Relaxed structures: In4TeSeS2

The S and Te atoms of In4TeSeS2 were arranged in different patterns on the sites that they share. All patterns used one cell of 16 atoms with 6 of these sites, and the atoms and the lattice relaxed.

In4TeSeS2 (P3m1), P3m1 order with 25% unlike pairs, relaxed in PBE+D3(BJ) (VASP):
{"group": "P3m1", "cell": {"a": 4.031, "c": 16.66}, "sites": [["In", "1a", 0, 0, 0.6554], ["In", "1a", 0, 0, 0.8227], ["In", "1b", "1/3", "2/3", 0.1676], ["In", "1b", "1/3", "2/3", 0.3356], ["S", "1a", 0, 0, 0.1012], ["S", "1b", "1/3", "2/3", 0.5893], ["Se", "1a", 0, 0, 0.4124], ["Te", "1b", "1/3", "2/3", 0.9158]]}

In4TeSeS2 (P3m1), P3m1 order with 12% unlike pairs, relaxed in PBE+D3(BJ) (VASP):
{"group": "P3m1", "cell": {"a": 4.033, "c": 33.228}, "sites": [["In", "1a", 0, 0, 0.0922], ["In", "1a", 0, 0, 0.1759], ["In", "1a", 0, 0, 0.5719], ["In", "1a", 0, 0, 0.6562], ["In", "1c", "2/3", "1/3", 0.336], ["In", "1c", "2/3", "1/3", 0.4204], ["In", "1c", "2/3", "1/3", 0.8355], ["In", "1c", "2/3", "1/3", 0.9194], ["S", "1a", 0, 0, 0.3032], ["S", "1a", 0, 0, 0.4533], ["S", "1a", 0, 0, 0.9525], ["S", "1c", "2/3", "1/3", 0.5393], ["Se", "1c", "2/3", "1/3", 0.2147], ["Se", "1c", "2/3", "1/3", 0.6952], ["Te", "1a", 0, 0, 0.7887], ["Te", "1c", "2/3", "1/3", 0.0455]]}

In4TeSeS2 (P3m1), P3m1 order with 0% unlike pairs, relaxed in PBE+D3(BJ) (VASP):
{"group": "P3m1", "cell": {"a": 4.033, "c": 33.17}, "sites": [["In", "1b", "1/3", "2/3", 0.3201], ["In", "1b", "1/3", "2/3", 0.4042], ["In", "1b", "1/3", "2/3", 0.8388], ["In", "1b", "1/3", "2/3", 0.9235], ["In", "1c", "2/3", "1/3", 0.0753], ["In", "1c", "2/3", "1/3", 0.1597], ["In", "1c", "2/3", "1/3", 0.5945], ["In", "1c", "2/3", "1/3", 0.6784], ["S", "1b", "1/3", "2/3", 0.0424], ["S", "1c", "2/3", "1/3", 0.2872], ["S", "1c", "2/3", "1/3", 0.8058], ["S", "1c", "2/3", "1/3", 0.9562], ["Se", "1b", "1/3", "2/3", 0.1983], ["Se", "1b", "1/3", "2/3", 0.717], ["Te", "1b", "1/3", "2/3", 0.5474], ["Te", "1c", "2/3", "1/3", 0.4512]]}
